Crystal record: La2Co3Ir (R-3m)

This crystal was built from UIr2 (Fd-3m) by replacing U by La, then replacing 75% of the Ir by Co in an ordered pattern.

The geometry is from r2SCAN (our DFT code, 500 eV cutoff) under symmetry constraints. Values from the hybrid HSE06 (our DFT code) and PBEsol (our DFT code) follow a separate relaxation.

Computing times, on virtual CPUs of a shared AMD EPYC server
Method | k-points | One run
r2SCAN (our DFT code) | 8×8×8 | 47 s on 1 CPU
PBEsol (our DFT code) | 8×8×8 | 28 s on 1 CPU
rMS-RPBEl (VASP) | 8×8×8 | not given
r2SCAN+rVV10 (our DFT code) | 8×8×8 | 32 s on 1 CPU
HSE06 (our DFT code) | 7×7×7 | 60 s on 4 CPUs
PBEsol+DMFT (w2dynamics) | 10×10×10 | not given
One run is the wall time to compute the 6-atom cell from scratch, at fixed geometry with those k-points, plus any analysis of its bands, orbitals and charges, which differs between methods. DMFT's k-points and times are for primitive cells, which can have fewer atoms, and one run covers its bands and all the iterations of its loop.

The properties listed below are for a state with no moment on Co. HSE06 tends to make a metal's bands too wide and its moments too large, so a GGA is often nearer to measurement. The density of states is a broadened average over interpolated bands, and can be 20% or more from the value at the Fermi level itself.

Property | r2SCAN | HSE06 | PBEsol
Formation energy (eV/atom) | −0.081 | 0.150 | −0.234
Volume per atom (Å³) | 16.56 | 16.30 | 16.11
Bulk modulus (GPa) | n/a | n/a | 148
Density of states within 0.4 eV of E_F (states/eV per atom) | 1.26 | 0.56 | 1.40
Shear modulus (GPa) | n/a | n/a | 39
Debye temperature from elasticity (K) | n/a | n/a | 249

It has no band gap in r2SCAN, and the states at the Fermi level are mainly Co d. It has none in HSE06 either. The machine-learned potential MACE-MPA-0 disagrees on the shear modulus, giving 19 GPa. Dynamical mean-field theory (PBEsol+DMFT in w2dynamics; U = 7.3 eV and J = 0.88 eV on Co d; no 4f states) describes the paramagnet at 600 K. Such results depend on U and J. The paramagnet is a Fermi liquid. It has a mass enhancement of 1.7 and no large unscreened d moment.

At 0 K, r2SCAN finds no imaginary vibration at the zone centre. Its r2SCAN energy of mixing from LaIr2 and LaCo2 in the Fd-3m structure is +51 meV/atom.

The crystal is trigonal (R-3m). Its primitive cell in JSON:
{"lattice_angstrom": [[-0.0369, 3.6945, 3.6945], [3.6576, 0.0, 3.6576], [3.6576, 3.6576, 0.0]], "species": ["Co", "Co", "Co", "Ir", "La", "La"], "fractional": [[0.125, 0.625, 0.125], [0.125, 0.125, 0.625], [0.125, 0.125, 0.125], [0.625, 0.125, 0.125], [0.755, 0.7483, 0.7483], [0.495, 0.5017, 0.5017]]}